BaPtZnIn (R3m)

The starting structure is a calculated one from the Alexandria database (agm005192122).

r2SCAN: meta-GGA DFT (our DFT code), gave the structure
PBEsol: plane-wave DFT (our DFT code), relaxed for itself

Computing times, on virtual CPUs of a shared AMD EPYC server
Method | k-points | One run
r2SCAN (our DFT code) | 10×10×10 | 1.8 min on 1 CPU
PBEsol (our DFT code) | 10×10×10 | 51 s on 1 CPU
MS-B86bl (VASP) | 10×10×10 | not given
r2SCAN+rVV10 (VASP) | 10×10×10 | not given
HSE06 (our DFT code) | 8×8×8 | 60 s on 6 CPUs
sX-LDA (VASP) | 8×8×8 | not given
One run is the wall time to compute the 4-atom cell from scratch, at fixed geometry with those k-points, plus any analysis of its bands, orbitals and charges, which differs between methods. sX-LDA (VASP) takes its exact exchange from every second k-point along each axis.

The plasma energy is the unscreened one, from the bands' slopes on the Fermi surface, which was sampled on a fine grid of its own, and not on the k-mesh. It is not the plasmon's energy, which is shifted by transitions between bands. Among metals that have been measured, Drude fits to optical data mostly come within 10% of such values for simple and noble metals. They are up to about 40% lower for transition metals and their compounds, and lower still for strongly correlated ones. The mean over directions is a root mean square, and can be far from the value in any one direction: here the values in the basal plane and along c differ by a factor of up to 2.2. Spin-orbit coupling can matter with Pt: in tests on metals with 5d elements, it lowered the plasma energy by 5% typically and 17% at most. The resistivity is only the part that phonons cause in a perfect, ordered crystal, by the Boltzmann equation with harmonic phonons and no thermal expansion. In tests, half of 74 compounds measured 1.1 to 2 times r2SCAN's value, or 1.2 to 2.1 times PBEsol's, in part from their defects. A quarter measured more, carbides often several times as much, and a few about a third less than was computed. Spin-orbit coupling is left out, and can matter with Pt: in tests with Ta, W, Re, Ir and Pt, leaving it out put the resistivity 4 to 36% low. The mean over directions is the inverse of the mean conductivity, and is near a polycrystal's value.

Trigonal, R3m (No. 160, hexagonal axes), with a = 4.507 Å, c = 18.187 Å
Zn 3a (0, 0, 0.4637)
In 3a (0, 0, 0.1922)
Ba 3a (0, 0, 0.9996)
Pt 3a (0, 0, 0.7987)

At 0 K, r2SCAN finds no imaginary vibration in a supercell of 256 atoms.

Property | Method and value
Formation energy (eV/atom) | r2SCAN gives −0.648, PBEsol gives −0.532
Volume per atom (Å³) | r2SCAN gives 26.66, PBEsol gives 25.77
Resistivity from phonons at 300 K (mean over directions), in μΩ cm | r2SCAN gives 24.0, PBEsol gives 32.0
Drude plasma energy (mean over directions), in eV | r2SCAN gives 3.98, PBEsol gives 3.99

It has no band gap in r2SCAN. It has none in HSE06 or sX-LDA either.